Relaxed structures: CdInAlO4

Films of CdInAlO4 with (11-20) faces were cut to different thicknesses. Each has the bulk's composition, and bare surfaces. Indices refer to the conventional cell of the ordered crystal (R3m). The in-plane lattice was held at the bulk's, and all atoms relaxed.

The (11-20) surface of CdInAlO4 (R3m), 5.0 Å film, relaxed in PBEsol (VASP):
21
Lattice="9.2016 0.0001 0 -1.1984 5.6252 0 0 0 16.3208" pbc="T T F"
O 4.548 1.843 6.227
O 1.074 1.273 6.445
Cd 5.335 3.803 6.474
O 7.438 4.241 6.484
In -0.167 2.916 6.611
Al 2.809 1.846 6.695
O 2.394 3.564 6.661
In 0.119 0.02 8.16
O 3.107 0.762 8.16
Cd 5.693 1.298 8.16
O 7.953 1.647 8.16
O 0.446 4.223 8.16
Al 2.361 4.549 8.16
O 4.288 4.784 8.16
Al 2.809 1.846 9.626
In -0.167 2.916 9.71
O 2.394 3.564 9.66
Cd 5.335 3.803 9.847
O 7.438 4.241 9.837
O 1.074 1.273 9.876
O 4.548 1.843 10.094

The (11-20) surface of CdInAlO4 (R3m), 6.6 Å film, relaxed in PBEsol (VASP):
28
Lattice="9.2016 0.0001 0 -1.1984 5.6252 0 0 0 17.9812" pbc="T T F"
O 4.471 1.934 6.151
O 1.109 1.18 6.39
Cd 5.452 3.791 6.506
O 7.536 4.216 6.478
Al 2.787 1.803 6.722
In -0.025 2.929 6.798
O 2.183 3.486 6.771
Cd 5.723 1.268 7.935
In 0.113 0.035 7.988
O 7.896 1.66 8.088
O 4.23 4.745 8.058
O 3.199 0.761 8.196
Al 2.324 4.533 8.204
O 0.422 4.224 8.468
O 1.021 1.411 9.513
Al 2.924 1.721 9.777
O 2.6 3.574 9.785
O 4.829 1.933 9.924
O 7.297 4.473 9.894
In -0.486 2.848 9.994
Cd 5.123 4.081 10.046
In 0.574 0.117 11.183
O 2.783 0.673 11.211
Al 2.188 4.616 11.259
Cd 6.051 0.978 11.475
O 8.135 1.403 11.503
O 0.51 3.993 11.592
O 3.872 4.746 11.83

The (11-20) surface of CdInAlO4 (R3m), 8.3 Å film, relaxed in PBEsol (VASP):
35
Lattice="9.2016 0.0001 0 -1.1984 5.6252 0 0 0 19.6416" pbc="T T F"
O 4.473 1.894 6.176
O 1.108 1.154 6.43
Cd 5.46 3.77 6.448
O 7.536 4.223 6.489
In -0.02 2.931 6.695
O 2.198 3.457 6.75
Al 2.794 1.775 6.753
Cd 5.752 1.274 7.939
O 4.183 4.77 7.928
In 0.179 0.044 8.096
O 7.946 1.669 8.081
O 3.124 0.727 8.245
Al 2.314 4.503 8.206
O 0.438 4.16 8.386
O 1.027 1.325 9.821
Al 2.915 1.686 9.821
O 4.823 1.975 9.821
In -0.535 2.849 9.821
O 2.638 3.585 9.821
Cd 5.144 4.142 9.821
O 7.267 4.554 9.821
O 0.438 4.16 11.256
O 3.124 0.727 11.396
Al 2.314 4.503 11.436
In 0.179 0.044 11.546
O 7.946 1.669 11.561
Cd 5.752 1.274 11.702
O 4.183 4.77 11.713
Al 2.794 1.775 12.888
In -0.02 2.931 12.946
O 2.198 3.457 12.892
O 1.108 1.154 13.212
Cd 5.46 3.77 13.194
O 7.536 4.223 13.153
O 4.473 1.894 13.466
